Relaxed structures: Ga3As2Sb

In Ga3As2Sb, one Sb atom in 6 (site 1 of 2) was replaced by Se, Sn or Te. All runs used one cell of 36 atoms, in which the atoms and the lattice relaxed.

Ga3As2Sb (P3m1), relaxed in PBEsol (GPAW):
{"group": "P3m1", "cell": {"a": 4.128, "c": 20.22}, "sites": [["As", "1a", 0, 0, 0.1285], ["As", "1b", "1/3", "2/3", 0.4488], ["As", "1b", "1/3", "2/3", 0.9682], ["As", "1c", "2/3", "1/3", 0.2887], ["Ga", "1a", 0, 0, 0.0066], ["Ga", "1a", 0, 0, 0.4868], ["Ga", "1b", "1/3", "2/3", 0.3265], ["Ga", "1b", "1/3", "2/3", 0.8469], ["Ga", "1c", "2/3", "1/3", 0.1666], ["Ga", "1c", "2/3", "1/3", 0.6673], ["Sb", "1a", 0, 0, 0.618], ["Sb", "1c", "2/3", "1/3", 0.7972]]}

Se substituting for Sb (site 1 of 2) in Ga3As2Sb (P3m1), 1 in 6, relaxed in r2SCAN (VASP):
{"group": "P31m", "cell": {"a": 7.137, "c": 20.163}, "sites": [["As", "1a", 0, 0, 0.1283], ["As", "2b", "1/3", "2/3", 0.1285], ["As", "3c", 0, 0.3339, 0.2888], ["As", "3c", 0, 0.6658, 0.9686], ["As", "3c", 0, 0.6662, 0.4492], ["Ga", "1a", 0, 0, 0.0062], ["Ga", "1a", 0, 0, 0.4848], ["Ga", "2b", "1/3", "2/3", 0.0067], ["Ga", "2b", "1/3", "2/3", 0.4857], ["Ga", "3c", 0, 0.3253, 0.6678], ["Ga", "3c", 0, 0.3335, 0.1663], ["Ga", "3c", 0, 0.6652, 0.8476], ["Ga", "3c", 0, 0.6678, 0.3258], ["Sb", "2b", "1/3", "2/3", 0.6172], ["Sb", "3c", 0, 0.3305, 0.798], ["Se", "1a", 0, 0, 0.6184]]}

Se substituting for Sb (site 1 of 2) in Ga3As2Sb (P3m1), 1 in 6, relaxed in PBEsol (GPAW):
{"group": "P31m", "cell": {"a": 7.147, "c": 20.179}, "sites": [["As", "1a", 0, 0, 0.1283], ["As", "2b", "1/3", "2/3", 0.1287], ["As", "3c", 0, 0.3343, 0.2892], ["As", "3c", 0, 0.6657, 0.9682], ["As", "3c", 0, 0.6666, 0.4498], ["Ga", "1a", 0, 0, 0.0058], ["Ga", "1a", 0, 0, 0.4862], ["Ga", "2b", "1/3", "2/3", 0.0065], ["Ga", "2b", "1/3", "2/3", 0.4861], ["Ga", "3c", 0, 0.3257, 0.6675], ["Ga", "3c", 0, 0.3334, 0.1664], ["Ga", "3c", 0, 0.665, 0.8467], ["Ga", "3c", 0, 0.6684, 0.3262], ["Sb", "2b", "1/3", "2/3", 0.6173], ["Sb", "3c", 0, 0.3304, 0.7974], ["Se", "1a", 0, 0, 0.6181]]}

Sn substituting for Sb (site 1 of 2) in Ga3As2Sb (P3m1), 1 in 6, relaxed in r2SCAN (VASP):
{"group": "P31m", "cell": {"a": 7.113, "c": 20.29}, "sites": [["As", "1a", 0, 0, 0.1282], ["As", "2b", "1/3", "2/3", 0.1282], ["As", "3c", 0, 0.3327, 0.2877], ["As", "3c", 0, 0.6669, 0.4473], ["As", "3c", 0, 0.667, 0.9686], ["Ga", "1a", 0, 0, 0.0074], ["Ga", "1a", 0, 0, 0.4875], ["Ga", "2b", "1/3", "2/3", 0.0071], ["Ga", "2b", "1/3", "2/3", 0.486], ["Ga", "3c", 0, 0.3283, 0.6684], ["Ga", "3c", 0, 0.3332, 0.1668], ["Ga", "3c", 0, 0.6657, 0.3263], ["Ga", "3c", 0, 0.6683, 0.8482], ["Sb", "2b", "1/3", "2/3", 0.618], ["Sb", "3c", 0, 0.3351, 0.7977], ["Sn", "1a", 0, 0, 0.6158]]}

Sn substituting for Sb (site 1 of 2) in Ga3As2Sb (P3m1), 1 in 6, relaxed in PBEsol (GPAW):
{"group": "P31m", "cell": {"a": 7.123, "c": 20.34}, "sites": [["As", "1a", 0, 0, 0.1283], ["As", "2b", "1/3", "2/3", 0.1282], ["As", "3c", 0, 0.3326, 0.288], ["As", "3c", 0, 0.667, 0.4477], ["As", "3c", 0, 0.667, 0.9685], ["Ga", "1a", 0, 0, 0.0073], ["Ga", "1a", 0, 0, 0.4877], ["Ga", "2b", "1/3", "2/3", 0.007], ["Ga", "2b", "1/3", "2/3", 0.4864], ["Ga", "3c", 0, 0.3279, 0.6681], ["Ga", "3c", 0, 0.3332, 0.1669], ["Ga", "3c", 0, 0.6655, 0.3266], ["Ga", "3c", 0, 0.6686, 0.8479], ["Sb", "2b", "1/3", "2/3", 0.6178], ["Sb", "3c", 0, 0.3355, 0.7972], ["Sn", "1a", 0, 0, 0.6155]]}

Te substituting for Sb (site 1 of 2) in Ga3As2Sb (P3m1), 1 in 6, relaxed in r2SCAN (VASP):
{"group": "P31m", "cell": {"a": 7.161, "c": 20.253}, "sites": [["As", "1a", 0, 0, 0.1285], ["As", "2b", "1/3", "2/3", 0.1285], ["As", "3c", 0, 0.3333, 0.2878], ["As", "3c", 0, 0.6651, 0.4473], ["As", "3c", 0, 0.6665, 0.9695], ["Ga", "1a", 0, 0, 0.007], ["Ga", "1a", 0, 0, 0.4795], ["Ga", "2b", "1/3", "2/3", 0.0072], ["Ga", "2b", "1/3", "2/3", 0.4844], ["Ga", "3c", 0, 0.3335, 0.1657], ["Ga", "3c", 0, 0.342, 0.6707], ["Ga", "3c", 0, 0.6655, 0.8492], ["Ga", "3c", 0, 0.6666, 0.3244], ["Sb", "2b", "1/3", "2/3", 0.6165], ["Sb", "3c", 0, 0.3318, 0.8002], ["Te", "1a", 0, 0, 0.6176]]}

Te substituting for Sb (site 1 of 2) in Ga3As2Sb (P3m1), 1 in 6, relaxed in PBEsol (GPAW):
{"group": "P31m", "cell": {"a": 7.169, "c": 20.27}, "sites": [["As", "1a", 0, 0, 0.1285], ["As", "2b", "1/3", "2/3", 0.1287], ["As", "3c", 0, 0.3334, 0.2882], ["As", "3c", 0, 0.665, 0.4479], ["As", "3c", 0, 0.6664, 0.9692], ["Ga", "1a", 0, 0, 0.0066], ["Ga", "1a", 0, 0, 0.4804], ["Ga", "2b", "1/3", "2/3", 0.0069], ["Ga", "2b", "1/3", "2/3", 0.4852], ["Ga", "3c", 0, 0.3333, 0.1658], ["Ga", "3c", 0, 0.3416, 0.6704], ["Ga", "3c", 0, 0.6652, 0.8483], ["Ga", "3c", 0, 0.6669, 0.3248], ["Sb", "2b", "1/3", "2/3", 0.6166], ["Sb", "3c", 0, 0.3316, 0.7995], ["Te", "1a", 0, 0, 0.6174]]}
